Relaxed structures: HfZrMoN3

In HfZrMoN3, one Zr atom in 8 (site 1 of 2) was replaced by Ti, Nb or Ta. All runs used one cell of 48 atoms, in which the atoms and the lattice relaxed.

HfZrMoN3 (P-6m2), relaxed in r2SCAN+SOC:
{"group": "P-6m2", "cell": {"a": 3.048, "c": 16.665}, "sites": [["Hf", "2g", 0, 0, 0.1659], ["Mo", "2h", "1/3", "2/3", 0.3337], ["N", "2i", "2/3", "1/3", 0.0852], ["N", "2i", "2/3", "1/3", 0.2548], ["N", "2i", "2/3", "1/3", 0.4092], ["Zr", "1b", 0, 0, 0.5], ["Zr", "1c", "1/3", "2/3", 0]]}

Ti substituting for Zr (site 1 of 2) in HfZrMoN3 (P-6m2), 1 in 8, relaxed in r2SCAN:
{"group": "P-6m2", "cell": {"a": 6.075, "c": 16.636}, "sites": [["Hf", "2h", "1/3", "2/3", 0.1645], ["Hf", "6n", 0.3327, 0.1663, 0.1646], ["Mo", "2g", 0, 0, 0.3326], ["Mo", "6n", 0.5001, 0.0001, 0.3329], ["N", "2i", "2/3", "1/3", 0.0842], ["N", "2i", "2/3", "1/3", 0.2542], ["N", "2i", "2/3", "1/3", 0.4088], ["N", "6n", 0.1634, 0.3268, 0.0829], ["N", "6n", 0.1666, 0.3333, 0.4086], ["N", "6n", 0.167, 0.3339, 0.2537], ["Ti", "1a", 0, 0, 0], ["Zr", "1d", "1/3", "2/3", 0.5], ["Zr", "3j", 0.0006, 0.5003, 0], ["Zr", "3k", 0.3333, 0.1666, 0.5]]}

Ti substituting for Zr (site 1 of 2) in HfZrMoN3 (P-6m2), 1 in 8, relaxed in PBEsol:
{"group": "P-6m2", "cell": {"a": 6.052, "c": 16.433}, "sites": [["Hf", "2h", "1/3", "2/3", 0.1652], ["Hf", "6n", 0.3325, 0.1663, 0.1655], ["Mo", "2g", 0, 0, 0.3337], ["Mo", "6n", 0.5001, 0.0001, 0.334], ["N", "2i", "2/3", "1/3", 0.0847], ["N", "2i", "2/3", "1/3", 0.2545], ["N", "2i", "2/3", "1/3", 0.4099], ["N", "6n", 0.1633, 0.3267, 0.0832], ["N", "6n", 0.1666, 0.3333, 0.4097], ["N", "6n", 0.1671, 0.3342, 0.254], ["Ti", "1a", 0, 0, 0], ["Zr", "1d", "1/3", "2/3", 0.5], ["Zr", "3j", 0.0002, 0.5001, 0], ["Zr", "3k", 0.3332, 0.1666, 0.5]]}

Nb substituting for Zr (site 1 of 2) in HfZrMoN3 (P-6m2), 1 in 8, relaxed in r2SCAN:
{"group": "P-6m2", "cell": {"a": 6.073, "c": 16.714}, "sites": [["Hf", "2h", "1/3", "2/3", 0.1653], ["Hf", "6n", 0.3333, 0.1666, 0.1659], ["Mo", "2g", 0, 0, 0.3331], ["Mo", "6n", 0.0001, 0.5, 0.3337], ["N", "2i", "2/3", "1/3", 0.0852], ["N", "2i", "2/3", "1/3", 0.2553], ["N", "2i", "2/3", "1/3", 0.4092], ["N", "6n", 0.1641, 0.3283, 0.0846], ["N", "6n", 0.1666, 0.3332, 0.4089], ["N", "6n", 0.1673, 0.3346, 0.2548], ["Nb", "1a", 0, 0, 0], ["Zr", "1d", "1/3", "2/3", 0.5], ["Zr", "3j", 0.5004, 0.0008, 0], ["Zr", "3k", 0.3332, 0.1666, 0.5]]}

Nb substituting for Zr (site 1 of 2) in HfZrMoN3 (P-6m2), 1 in 8, relaxed in PBEsol:
{"group": "P-6m2", "cell": {"a": 6.047, "c": 16.51}, "sites": [["Hf", "2h", "1/3", "2/3", 0.166], ["Hf", "6n", 0.3333, 0.1666, 0.1668], ["Mo", "2g", 0, 0, 0.334], ["Mo", "6n", 0, 0.5, 0.3347], ["N", "2i", "2/3", "1/3", 0.0854], ["N", "2i", "2/3", "1/3", 0.2553], ["N", "2i", "2/3", "1/3", 0.4103], ["N", "6n", 0.164, 0.328, 0.0846], ["N", "6n", 0.1666, 0.3332, 0.41], ["N", "6n", 0.1674, 0.3348, 0.2548], ["Nb", "1a", 0, 0, 0], ["Zr", "1d", "1/3", "2/3", 0.5], ["Zr", "3j", 0.5005, 0.001, 0], ["Zr", "3k", 0.3332, 0.1666, 0.5]]}

Ta substituting for Zr (site 1 of 2) in HfZrMoN3 (P-6m2), 1 in 8, relaxed in r2SCAN:
{"group": "P-6m2", "cell": {"a": 6.072, "c": 16.706}, "sites": [["Hf", "2h", "1/3", "2/3", 0.1649], ["Hf", "6n", 0.3339, 0.1669, 0.166], ["Mo", "2g", 0, 0, 0.3331], ["Mo", "6n", 0.0002, 0.5001, 0.3336], ["N", "2i", "2/3", "1/3", 0.0852], ["N", "2i", "2/3", "1/3", 0.2552], ["N", "2i", "2/3", "1/3", 0.4091], ["N", "6n", 0.1627, 0.3254, 0.0839], ["N", "6n", 0.1666, 0.3332, 0.4089], ["N", "6n", 0.1673, 0.3347, 0.2546], ["Ta", "1a", 0, 0, 0], ["Zr", "1d", "1/3", "2/3", 0.5], ["Zr", "3j", 0.5008, 0.0016, 0], ["Zr", "3k", 0.3331, 0.1666, 0.5]]}

Ta substituting for Zr (site 1 of 2) in HfZrMoN3 (P-6m2), 1 in 8, relaxed in PBEsol:
{"group": "P-6m2", "cell": {"a": 6.048, "c": 16.504}, "sites": [["Hf", "2h", "1/3", "2/3", 0.1656], ["Hf", "6n", 0.3336, 0.1668, 0.1669], ["Mo", "2g", 0, 0, 0.3341], ["Mo", "6n", 0.0001, 0.5001, 0.3346], ["N", "2i", "2/3", "1/3", 0.0855], ["N", "2i", "2/3", "1/3", 0.2552], ["N", "2i", "2/3", "1/3", 0.4103], ["N", "6n", 0.1629, 0.3258, 0.0841], ["N", "6n", 0.1666, 0.3332, 0.41], ["N", "6n", 0.1675, 0.335, 0.2546], ["Ta", "1a", 0, 0, 0], ["Zr", "1d", "1/3", "2/3", 0.5], ["Zr", "3j", 0.5009, 0.0017, 0], ["Zr", "3k", 0.3332, 0.1666, 0.5]]}

Ta substituting for Zr (site 1 of 2) in HfZrMoN3 (P-6m2), 1 in 8, relaxed in r2SCAN+SOC:
{"group": "P-6m2", "cell": {"a": 6.072, "c": 16.705}, "sites": [["Hf", "2h", "1/3", "2/3", 0.1648], ["Hf", "6n", 0.3338, 0.1669, 0.166], ["Mo", "2g", 0, 0, 0.333], ["Mo", "6n", 0.0002, 0.5001, 0.3336], ["N", "2i", "2/3", "1/3", 0.0853], ["N", "2i", "2/3", "1/3", 0.2551], ["N", "2i", "2/3", "1/3", 0.4091], ["N", "6n", 0.1627, 0.3255, 0.0839], ["N", "6n", 0.1666, 0.3332, 0.4088], ["N", "6n", 0.1673, 0.3347, 0.2545], ["Ta", "1a", 0, 0, 0], ["Zr", "1d", "1/3", "2/3", 0.5], ["Zr", "3j", 0.5008, 0.0016, 0], ["Zr", "3k", 0.3331, 0.1666, 0.5]]}
